Relaxed structures: ZrW4Mo5

Films of ZrW4Mo5 with (101) faces were cut to different thicknesses. Each has the bulk's composition, and bare surfaces. Indices refer to the conventional cell of the ordered crystal (P4/mmm). On the cubic axes of the simpler crystal in which Zr and W aren't told apart, (101) is of the type {510}. The in-plane lattice was held at the bulk's, and all atoms relaxed.

ZrW4Mo5 (P4/mmm), relaxed in r2SCAN+SOC:
{"group": "P4/mmm", "cell": {"a": 3.179, "c": 16.114}, "sites": [["Mo", "1d", 0.5, 0.5, 0.5], ["Mo", "2h", 0.5, 0.5, 0.1122], ["Mo", "2h", 0.5, 0.5, 0.3057], ["W", "2g", 0, 0, 0.2054], ["W", "2g", 0, 0, 0.402], ["Zr", "1a", 0, 0, 0]]}

The (101) surface of ZrW4Mo5 (P4/mmm), 6.2 Å film, relaxed in r2SCAN:
20
Lattice="16.422 0 0 0 3.179 0 0 0 18.5918" pbc="T T F"
Mo 1.584 1.589 6.511
W 9.459 0 6.835
Mo 4.54 1.589 7.237
Zr 15.825 0 7.438
W 12.714 0 7.567
Mo 7.706 1.589 7.781
W 2.623 0 8.173
Mo 10.753 1.589 8.405
W 5.728 0 8.842
Mo 13.871 1.589 9.133
Mo 0.699 1.589 9.459
W 8.842 0 9.75
Mo 3.817 1.589 10.186
W 11.946 0 10.418
Mo 6.864 1.589 10.811
W 1.856 0 11.025
Zr 15.167 0 11.154
Mo 10.029 1.589 11.354
W 5.111 0 11.757
Mo 12.986 1.589 12.08

The (101) surface of ZrW4Mo5 (P4/mmm), 6.2 Å film, relaxed in PBEsol:
20
Lattice="16.2964 0 0 0 3.1599 0 0 0 18.5918" pbc="T T F"
Mo 1.573 1.58 6.548
W 9.391 0 6.835
Mo 4.52 1.58 7.243
Zr 15.707 0 7.445
W 12.637 0 7.559
Mo 7.634 1.58 7.786
W 2.604 0 8.204
Mo 10.672 1.58 8.402
W 5.687 0 8.864
Mo 13.784 1.58 9.134
Mo 0.674 1.58 9.457
W 8.771 0 9.728
Mo 3.786 1.58 10.189
W 11.854 0 10.387
Mo 6.824 1.58 10.806
W 1.821 0 11.033
Zr 15.048 0 11.147
Mo 9.938 1.58 11.349
W 5.067 0 11.757
Mo 12.885 1.58 12.043

The (101) surface of ZrW4Mo5 (P4/mmm), 9.3 Å film, relaxed in r2SCAN:
30
Lattice="16.422 0 0 0 3.179 0 0 0 21.6918" pbc="T T F"
Mo 1.922 1.589 6.606
W 9.403 0 6.755
Mo 4.416 1.589 7.193
W 12.584 0 7.375
Zr 15.966 0 7.506
Mo 7.653 1.589 7.746
Mo 10.696 1.589 8.367
W 2.653 0 8.455
W 5.729 0 8.944
Mo 13.814 1.589 8.884
W 8.814 0 9.629
Mo 0.789 1.589 9.56
W 11.975 0 10.259
Mo 3.911 1.589 10.264
Zr 15.187 0 10.846
Mo 6.976 1.589 10.846
W 1.977 0 11.433
Mo 10.041 1.589 11.428
W 5.138 0 12.062
Mo 13.163 1.589 12.132
W 8.223 0 12.748
Mo 0.138 1.589 12.807
W 11.299 0 13.237
Mo 3.256 1.589 13.325
Mo 6.299 1.589 13.946
Zr 14.409 0 14.185
W 1.368 0 14.317
Mo 9.536 1.589 14.498
W 4.55 0 14.937
Mo 12.031 1.589 15.085

The (101) surface of ZrW4Mo5 (P4/mmm), 9.3 Å film, relaxed in PBEsol:
30
Lattice="16.2964 0 0 0 3.1599 0 0 0 21.6918" pbc="T T F"
Mo 1.851 1.58 6.645
W 9.337 0 6.771
Mo 4.413 1.58 7.242
W 12.492 0 7.383
Zr 15.835 0 7.519
Mo 7.585 1.58 7.756
Mo 10.621 1.58 8.379
W 2.624 0 8.464
Mo 13.723 1.58 8.903
W 5.687 0 8.957
W 8.749 0 9.631
Mo 0.766 1.58 9.569
W 11.893 0 10.258
Mo 3.873 1.58 10.274
Zr 15.071 0 10.846
Mo 6.923 1.58 10.846
W 1.952 0 11.433
Mo 9.973 1.58 11.418
W 5.097 0 12.061
Mo 13.08 1.58 12.123
W 8.158 0 12.734
Mo 0.123 1.58 12.789
W 11.222 0 13.228
Mo 3.225 1.58 13.313
Mo 6.261 1.58 13.936
Zr 14.307 0 14.173
W 1.353 0 14.309
Mo 9.432 1.58 14.45
W 4.508 0 14.92
Mo 11.995 1.58 15.047

The (101) surface of ZrW4Mo5 (P4/mmm), 12.4 Å film, relaxed in r2SCAN:
40
Lattice="16.422 0 0 0 3.179 0 0 0 24.7917" pbc="T T F"
Mo 1.962 1.589 6.582
W 9.406 0 6.759
Mo 4.417 1.589 7.178
W 12.556 0 7.354
Zr 16.01 0 7.452
Mo 7.653 1.589 7.749
Mo 10.687 1.589 8.381
W 2.668 0 8.461
Mo 13.796 1.589 8.833
W 5.735 0 8.948
Mo 0.804 1.589 9.527
W 8.814 0 9.643
W 11.952 0 10.275
Mo 3.908 1.589 10.264
Zr 15.188 0 10.775
Mo 6.957 1.589 10.843
W 1.967 0 11.456
Mo 10.06 1.589 11.462
W 5.113 0 12.088
Mo 13.156 1.589 12.062
W 8.221 0 12.703
Mo 0.179 1.589 12.73
W 11.368 0 13.335
Mo 3.275 1.589 13.33
Mo 6.377 1.589 13.949
Zr 14.569 0 14.017
W 1.382 0 14.517
Mo 9.427 1.589 14.528
W 4.521 0 15.149
Mo 12.531 1.589 15.264
W 7.599 0 15.843
Mo 15.961 1.589 15.959
W 10.667 0 16.331
Mo 2.648 1.589 16.41
Mo 5.681 1.589 17.043
Zr 13.747 0 17.34
W 0.778 0 17.437
Mo 8.917 1.589 17.614
W 3.929 0 18.032
Mo 11.373 1.589 18.21

The (101) surface of ZrW4Mo5 (P4/mmm), 12.4 Å film, relaxed in PBEsol:
40
Lattice="16.2964 0 0 0 3.1599 0 0 0 24.7917" pbc="T T F"
Mo 1.904 1.58 6.63
W 9.34 0 6.786
Mo 4.401 1.58 7.227
W 12.455 0 7.368
Zr 15.875 0 7.486
Mo 7.586 1.58 7.768
Mo 10.613 1.58 8.405
W 2.639 0 8.486
Mo 13.707 1.58 8.859
W 5.693 0 8.97
Mo 0.783 1.58 9.552
W 8.749 0 9.654
W 11.873 0 10.279
Mo 3.869 1.58 10.285
Zr 15.067 0 10.781
Mo 6.903 1.58 10.852
W 1.943 0 11.469
Mo 9.992 1.58 11.463
W 5.072 0 12.094
Mo 13.075 1.58 12.068
W 8.161 0 12.697
Mo 0.158 1.58 12.723
W 11.29 0 13.323
Mo 3.24 1.58 13.329
Mo 6.33 1.58 13.939
Zr 14.462 0 14.01
W 1.36 0 14.512
Mo 9.364 1.58 14.507
W 4.484 0 15.138
Mo 12.45 1.58 15.24
W 7.54 0 15.822
Mo 15.822 1.58 15.932
W 10.594 0 16.305
Mo 2.619 1.58 16.386
Mo 5.647 1.58 17.024
Zr 13.654 0 17.306
W 0.778 0 17.424
Mo 8.831 1.58 17.564
W 3.893 0 18.006
Mo 11.329 1.58 18.161

The (101) surface of ZrW4Mo5 (P4/mmm), 12.4 Å film, relaxed in r2SCAN+SOC:
40
Lattice="16.4244 0 0 0 3.1791 0 0 0 24.7917" pbc="T T F"
Mo 1.961 1.59 6.583
W 9.407 0 6.757
Mo 4.417 1.59 7.179
W 12.548 0 7.35
Zr 16.008 0 7.457
Mo 7.649 1.59 7.749
Mo 10.69 1.59 8.381
W 2.669 0 8.465
Mo 13.801 1.59 8.835
W 5.735 0 8.951
Mo 0.805 1.59 9.528
W 8.815 0 9.64
W 11.957 0 10.271
Mo 3.908 1.59 10.267
Zr 15.19 0 10.773
Mo 6.959 1.59 10.842
W 1.968 0 11.46
Mo 10.062 1.59 11.46
W 5.115 0 12.09
Mo 13.158 1.59 12.063
W 8.222 0 12.702
Mo 0.179 1.59 12.729
W 11.369 0 13.331
Mo 3.275 1.59 13.332
Mo 6.378 1.59 13.949
Zr 14.571 0 14.019
W 1.38 0 14.521
Mo 9.429 1.59 14.525
W 4.522 0 15.151
Mo 12.531 1.59 15.263
W 7.602 0 15.841
Mo 15.96 1.59 15.957
W 10.668 0 16.327
Mo 2.647 1.59 16.411
Mo 5.688 1.59 17.043
Zr 13.753 0 17.335
W 0.788 0 17.442
Mo 8.92 1.59 17.613
W 3.93 0 18.035
Mo 11.376 1.59 18.208
